Relaxed structures: Ca2Rh4AlSi3

One point defect at a time was put into Ca2Rh4AlSi3: Al vacancy; Si vacancy (5-fold site). The perfect cell has 40 atoms. Its lattice was held, and the atoms relaxed.

Ca2Rh4AlSi3 (P-4m2), relaxed in r2SCAN:
{"group": "P-4m2", "cell": {"a": 4.113, "c": 9.94}, "sites": [["Al", "1c", 0.5, 0.5, 0.5], ["Ca", "2g", 0, 0.5, 0.7523], ["Rh", "1a", 0, 0, 0], ["Rh", "1b", 0.5, 0.5, 0], ["Rh", "2g", 0, 0.5, 0.3644], ["Si", "1d", 0, 0, 0.5], ["Si", "2g", 0, 0.5, 0.1225]]}

Ca2Rh4AlSi3 (P-4m2), relaxed in PBEsol:
{"group": "P-4m2", "cell": {"a": 4.09, "c": 9.909}, "sites": [["Al", "1c", 0.5, 0.5, 0.5], ["Ca", "2g", 0, 0.5, 0.7527], ["Rh", "1a", 0, 0, 0], ["Rh", "1b", 0.5, 0.5, 0], ["Rh", "2g", 0, 0.5, 0.3643], ["Si", "1d", 0, 0, 0.5], ["Si", "2g", 0, 0.5, 0.1234]]}

A neutral Al vacancy in Ca2Rh4AlSi3 (P-4m2), 40-atom cell, relaxed in r2SCAN:
{"group": "I-4m2", "cell": {"a": 8.227, "c": 19.879}, "sites": [["Al", "2d", 0, 0.5, 0.75], ["Al", "4e", 0, 0, 0.258], ["Ca", "8i", 0, 0.2492, 0.1251], ["Ca", "8i", 0, 0.2499, 0.6236], ["Rh", "2a", 0, 0, 0], ["Rh", "2b", 0, 0, 0.5], ["Rh", "4f", 0, 0.5, 0.0054], ["Rh", "8g", 0.248, 0.248, 0.5], ["Rh", "8i", 0, 0.2445, 0.8162], ["Rh", "8i", 0, 0.2782, 0.3076], ["Si", "8h", 0.2457, 0.2543, 0.75], ["Si", "8i", 0, 0.2458, 0.4331], ["Si", "8i", 0, 0.2535, 0.9403]]}

A neutral Al vacancy in Ca2Rh4AlSi3 (P-4m2), 40-atom cell, relaxed in PBEsol:
{"group": "I-4m2", "cell": {"a": 8.181, "c": 19.817}, "sites": [["Al", "2d", 0, 0.5, 0.75], ["Al", "4e", 0, 0, 0.2588], ["Ca", "8i", 0, 0.2483, 0.1246], ["Ca", "8i", 0, 0.2504, 0.6234], ["Rh", "2a", 0, 0, 0], ["Rh", "2b", 0, 0, 0.5], ["Rh", "4f", 0, 0.5, 0.0059], ["Rh", "8g", 0.2477, 0.2477, 0.5], ["Rh", "8i", 0, 0.2443, 0.8164], ["Rh", "8i", 0, 0.286, 0.3061], ["Si", "8h", 0.2455, 0.2545, 0.75], ["Si", "8i", 0, 0.2453, 0.4318], ["Si", "8i", 0, 0.2541, 0.9401]]}

A neutral Si vacancy (5-fold site) in Ca2Rh4AlSi3 (P-4m2), 40-atom cell, relaxed in r2SCAN:
39
Lattice="8.2265 0 0 0 8.2265 0 4.1133 -4.1133 9.9396" pbc="T T T"
Rh 4.113 4.116 -0.001
Rh 4.113 8.223 -0.001
Si 2.08 0.024 1.175
Si 6.147 0.024 1.175
Si 2.08 4.089 1.175
Si 6.147 4.089 1.175
Ca 4.113 2.057 2.42
Ca 8.227 2.057 2.403
Ca 4.113 6.17 2.405
Ca 8.227 6.17 2.418
Rh 2.043 -0.003 3.624
Rh 6.184 -0.003 3.624
Rh 2.043 4.117 3.624
Rh 6.184 4.117 3.624
Al 6.195 -2.057 4.976
Al 10.258 -2.057 4.976
Si 4.113 0.003 4.958
Si 8.227 -0.025 4.997
Al 6.176 2.057 4.976
Al 10.277 2.057 4.976
Si 4.113 4.11 4.958
Si 8.227 4.138 4.997
Rh 4.113 -2.057 6.311
Rh 8.227 -2.057 6.335
Rh 4.113 2.057 6.311
Rh 8.227 2.057 6.336
Ca 6.203 -0.038 7.543
Ca 10.251 -0.038 7.543
Ca 6.203 4.151 7.543
Ca 10.251 4.151 7.543
Si 4.113 2.057 8.724
Si 4.113 -2.057 8.753
Si 8.227 2.057 8.764
Rh 6.166 -2.057 9.934
Rh 10.287 -2.057 9.934
Rh 4.113 0.015 9.932
Rh 6.155 2.057 9.934
Rh 10.298 2.057 9.934
Rh 4.113 4.098 9.932

A neutral Si vacancy (5-fold site) in Ca2Rh4AlSi3 (P-4m2), 40-atom cell, relaxed in PBEsol:
39
Lattice="8.1807 0 0 0 8.1807 0 4.0904 -4.0904 9.9086" pbc="T T T"
Rh 2.035 6.136 0
Rh 6.146 6.136 0
Si 2.089 0.04 1.174
Si 6.091 0.04 1.174
Si 2.089 4.05 1.174
Si 6.091 4.05 1.174
Ca 4.09 2.045 2.406
Ca 8.181 2.045 2.377
Ca 4.09 6.136 2.421
Ca 8.181 6.136 2.374
Rh 1.976 -0.036 3.617
Rh 6.205 -0.036 3.617
Rh 1.976 4.126 3.617
Rh 6.205 4.126 3.617
Si 4.09 0.004 4.887
Al 2.033 2.045 4.921
Al 6.148 2.045 4.921
Si 4.09 4.086 4.887
Al 6.248 -2.045 5.035
Al 10.114 -2.045 5.035
Si 8.181 -0.079 5.077
Si 8.181 4.169 5.077
Rh 4.09 -2.045 6.249
Rh 4.09 2.045 6.255
Rh 8.181 2.045 6.317
Rh 8.181 -2.045 6.594
Ca 6.127 -0.001 7.503
Ca 10.235 -0.001 7.503
Ca 6.127 4.091 7.503
Ca 10.235 4.091 7.503
Si 4.09 -2.045 8.694
Si 4.09 2.045 8.69
Si 8.181 2.045 8.722
Rh 8.181 -4.061 9.845
Rh 6.162 -2.045 9.843
Rh 10.199 -2.045 9.843
Rh 8.181 -0.03 9.845
Rh 4.09 0.008 9.906
Rh 4.09 4.083 9.906
